Relaxed structures: NiMoP2

Films of NiMoP2 with (11-20) faces were cut to different thicknesses. Each has the bulk's composition, and bare surfaces. Indices refer to the conventional cell of the ordered crystal (P63/mmc). The in-plane lattice was held at the bulk's, and all atoms relaxed.

NiMoP2 (P63/mmc), relaxed in PBEsol (Quantum ESPRESSO):
{"group": "P6_3/mmc", "cell": {"a": 3.312, "c": 11.046}, "sites": [["Mo", "2b", 0, 0, 0.25], ["Ni", "2a", 0, 0, 0], ["P", "4f", "1/3", "2/3", 0.1114]]}

The (11-20) surface of NiMoP2 (P63/mmc), 5.0 Å film, relaxed in PBEsol (Quantum ESPRESSO):
24
Lattice="11.0457 0 0 0 5.7365 0 0 0 16.3146" pbc="T T F"
P 6.757 0.965 6.414
P 9.811 0.965 6.414
P 1.235 4.772 6.414
P 4.288 4.772 6.414
Ni 0 2.868 6.627
Ni 5.523 2.868 6.627
Mo 8.284 2.747 6.954
Mo 2.761 2.989 6.954
Ni 0 0 8.157
Ni 5.523 0 8.157
Mo 8.284 0.062 8.157
P 1.089 1.793 8.157
P 4.434 1.793 8.157
P 6.612 3.943 8.157
P 9.957 3.943 8.157
Mo 2.761 5.675 8.157
Mo 8.284 2.747 9.361
Mo 2.761 2.989 9.361
Ni 0 2.868 9.688
Ni 5.523 2.868 9.688
P 6.757 0.965 9.901
P 9.811 0.965 9.901
P 1.235 4.772 9.901
P 4.288 4.772 9.901

The (11-20) surface of NiMoP2 (P63/mmc), 6.6 Å film, relaxed in PBEsol (Quantum ESPRESSO):
32
Lattice="11.0457 0 0 0 5.7365 0 0 0 17.9719" pbc="T T F"
P 6.773 1.03 6.399
P 9.796 1.03 6.399
P 1.25 4.706 6.399
P 4.273 4.706 6.399
Ni 0 2.868 6.733
Ni 5.523 2.868 6.733
Mo 8.284 2.79 6.828
Mo 2.761 2.947 6.828
Ni 0 0 8.097
Ni 5.523 0 8.097
Mo 8.284 0.086 8.171
P 1.197 1.838 8.2
P 4.326 1.838 8.2
P 6.72 3.899 8.2
P 9.848 3.899 8.2
Mo 2.761 5.65 8.171
P 6.72 1.03 9.771
P 9.848 1.03 9.771
Mo 2.761 2.782 9.801
Mo 8.284 2.954 9.801
P 1.197 4.706 9.771
P 4.326 4.706 9.771
Ni 0 2.868 9.875
Ni 5.523 2.868 9.875
Mo 2.761 0.078 11.144
Mo 8.284 5.658 11.144
Ni 0 0 11.238
Ni 5.523 0 11.238
P 1.25 1.838 11.573
P 4.273 1.838 11.573
P 6.773 3.899 11.573
P 9.796 3.899 11.573

The (11-20) surface of NiMoP2 (P63/mmc), 8.3 Å film, relaxed in PBEsol (Quantum ESPRESSO):
40
Lattice="11.0457 0 0 0 5.7365 0 0 0 19.6291" pbc="T T F"
P 6.787 1.016 6.422
P 9.782 1.016 6.422
P 1.264 4.721 6.422
P 4.259 4.721 6.422
Ni 0 2.868 6.711
Ni 5.523 2.868 6.711
Mo 8.284 2.802 6.769
Mo 2.761 2.934 6.769
Ni 0 0 8.122
Ni 5.523 0 8.122
Mo 8.284 0.08 8.201
P 1.235 1.855 8.172
P 4.288 1.855 8.172
P 6.758 3.882 8.172
P 9.811 3.882 8.172
Mo 2.761 5.656 8.201
P 6.688 0.975 9.815
P 9.88 0.975 9.815
Ni 0 2.868 9.815
Mo 2.761 2.864 9.815
Ni 5.523 2.868 9.815
Mo 8.284 2.872 9.815
P 1.165 4.761 9.815
P 4.358 4.761 9.815
Mo 8.284 0.08 11.428
Mo 2.761 5.656 11.428
Ni 0 0 11.507
Ni 5.523 0 11.507
P 1.235 1.855 11.457
P 4.288 1.855 11.457
P 6.758 3.882 11.457
P 9.811 3.882 11.457
Mo 8.284 2.802 12.86
Ni 0 2.868 12.918
Mo 2.761 2.934 12.86
Ni 5.523 2.868 12.918
P 6.787 1.016 13.207
P 9.782 1.016 13.207
P 1.264 4.721 13.207
P 4.259 4.721 13.207
